Relaxed structures: Zr3HfSe2Te6

Biaxial strain was applied to Zr3HfSe2Te6 in the (010) plane. Positive strain is tensile. Indices refer to the conventional cell of the ordered crystal (P2/m). The atoms and the rest of the lattice relaxed, so that the only stress is the imposed one.

Zr3HfSe2Te6 (P2/m), -2.4% biaxial strain in the (010) plane, relaxed in r2SCAN+rVV10 (VASP):
{"group": "P2/m", "cell": {"a": 9.264, "b": 3.974, "c": 9.386, "beta": 91.03}, "sites": [["Hf", "1g", 0.5, 0, 0.5], ["Se", "2m", 0.0472, 0, 0.7171], ["Te", "2m", 0.4663, 0, 0.8004], ["Te", "2n", 0.2199, 0.5, 0.0568], ["Te", "2n", 0.2792, 0.5, 0.4478], ["Zr", "1a", 0, 0, 0], ["Zr", "2n", 0.2396, 0.5, 0.75]]}

Zr3HfSe2Te6 (P2/m), -2.4% biaxial strain in the (010) plane, relaxed in rev-vdW-DF2 (VASP):
{"group": "P2/m", "cell": {"a": 9.155, "b": 3.926, "c": 9.247, "beta": 91.15}, "sites": [["Hf", "1g", 0.5, 0, 0.5], ["Se", "2m", 0.0411, 0, 0.7114], ["Te", "2m", 0.4686, 0, 0.8049], ["Te", "2n", 0.2238, 0.5, 0.0608], ["Te", "2n", 0.275, 0.5, 0.4432], ["Zr", "1a", 0, 0, 0], ["Zr", "2n", 0.2378, 0.5, 0.75]]}

Zr3HfSe2Te6 (P2/m), -1.2% biaxial strain in the (010) plane, relaxed in r2SCAN+rVV10 (VASP):
{"group": "P2/m", "cell": {"a": 9.378, "b": 3.957, "c": 9.501, "beta": 91.03}, "sites": [["Hf", "1g", 0.5, 0, 0.5], ["Se", "2m", 0.0491, 0, 0.7202], ["Te", "2m", 0.466, 0, 0.7982], ["Te", "2n", 0.2189, 0.5, 0.0548], ["Te", "2n", 0.2803, 0.5, 0.4505], ["Zr", "1a", 0, 0, 0], ["Zr", "2n", 0.2405, 0.5, 0.7506]]}

Zr3HfSe2Te6 (P2/m), -1.2% biaxial strain in the (010) plane, relaxed in rev-vdW-DF2 (VASP):
{"group": "P2/m", "cell": {"a": 9.268, "b": 3.906, "c": 9.361, "beta": 91.15}, "sites": [["Hf", "1g", 0.5, 0, 0.5], ["Se", "2m", 0.0428, 0, 0.7145], ["Te", "2m", 0.4684, 0, 0.8028], ["Te", "2n", 0.2231, 0.5, 0.059], ["Te", "2n", 0.276, 0.5, 0.4459], ["Zr", "1a", 0, 0, 0], ["Zr", "2n", 0.2388, 0.5, 0.7507]]}

Zr3HfSe2Te6 (P2/m), +1.2% biaxial strain in the (010) plane, relaxed in r2SCAN+rVV10 (VASP):
{"group": "P2/m", "cell": {"a": 9.606, "b": 3.927, "c": 9.732, "beta": 91.03}, "sites": [["Hf", "1g", 0.5, 0, 0.5], ["Se", "2m", 0.0529, 0, 0.7263], ["Te", "2m", 0.4651, 0, 0.7937], ["Te", "2n", 0.2167, 0.5, 0.0513], ["Te", "2n", 0.283, 0.5, 0.4564], ["Zr", "1a", 0, 0, 0], ["Zr", "2n", 0.2422, 0.5, 0.7523]]}

Zr3HfSe2Te6 (P2/m), +1.2% biaxial strain in the (010) plane, relaxed in rev-vdW-DF2 (VASP):
{"group": "P2/m", "cell": {"a": 9.493, "b": 3.872, "c": 9.588, "beta": 91.15}, "sites": [["Hf", "1g", 0.5, 0, 0.5], ["Se", "2m", 0.0461, 0, 0.7206], ["Te", "2m", 0.4675, 0, 0.7983], ["Te", "2n", 0.2213, 0.5, 0.0551], ["Te", "2n", 0.2784, 0.5, 0.4513], ["Zr", "1a", 0, 0, 0], ["Zr", "2n", 0.2403, 0.5, 0.752]]}

Zr3HfSe2Te6 (P2/m), +2.4% biaxial strain in the (010) plane, relaxed in r2SCAN+rVV10 (VASP):
{"group": "P2/m", "cell": {"a": 9.72, "b": 3.914, "c": 9.847, "beta": 91.03}, "sites": [["Hf", "1g", 0.5, 0, 0.5], ["Se", "2m", 0.0549, 0, 0.7292], ["Te", "2m", 0.4646, 0, 0.7915], ["Te", "2n", 0.2155, 0.5, 0.0496], ["Te", "2n", 0.2845, 0.5, 0.4593], ["Zr", "1a", 0, 0, 0], ["Zr", "2n", 0.243, 0.5, 0.7532]]}

Zr3HfSe2Te6 (P2/m), +2.4% biaxial strain in the (010) plane, relaxed in rev-vdW-DF2 (VASP):
{"group": "P2/m", "cell": {"a": 9.606, "b": 3.856, "c": 9.702, "beta": 91.15}, "sites": [["Hf", "1g", 0.5, 0, 0.5], ["Se", "2m", 0.048, 0, 0.7236], ["Te", "2m", 0.4669, 0, 0.796], ["Te", "2n", 0.2202, 0.5, 0.0533], ["Te", "2n", 0.2797, 0.5, 0.4541], ["Zr", "1a", 0, 0, 0], ["Zr", "2n", 0.2409, 0.5, 0.7528]]}

Zr3HfSe2Te6 (P2/m), +2.4% biaxial strain in the (010) plane, other dimensions held, relaxed in r2SCAN+rVV10 (VASP):
{"group": "P2/m", "cell": {"a": 9.72, "b": 3.94, "c": 9.847, "beta": 91.03}, "sites": [["Hf", "1g", 0.5, 0, 0.5], ["Se", "2m", 0.0559, 0, 0.7294], ["Te", "2m", 0.4641, 0, 0.7915], ["Te", "2n", 0.2148, 0.5, 0.0496], ["Te", "2n", 0.2852, 0.5, 0.4595], ["Zr", "1a", 0, 0, 0], ["Zr", "2n", 0.2431, 0.5, 0.7532]]}

Zr3HfSe2Te6 (P2/m), +2.4% biaxial strain in the (010) plane, other dimensions held, relaxed in rev-vdW-DF2 (VASP):
{"group": "P2/m", "cell": {"a": 9.606, "b": 3.889, "c": 9.702, "beta": 91.15}, "sites": [["Hf", "1g", 0.5, 0, 0.5], ["Se", "2m", 0.0494, 0, 0.7239], ["Te", "2m", 0.4664, 0, 0.796], ["Te", "2n", 0.2193, 0.5, 0.0532], ["Te", "2n", 0.2807, 0.5, 0.4544], ["Zr", "1a", 0, 0, 0], ["Zr", "2n", 0.2411, 0.5, 0.7528]]}
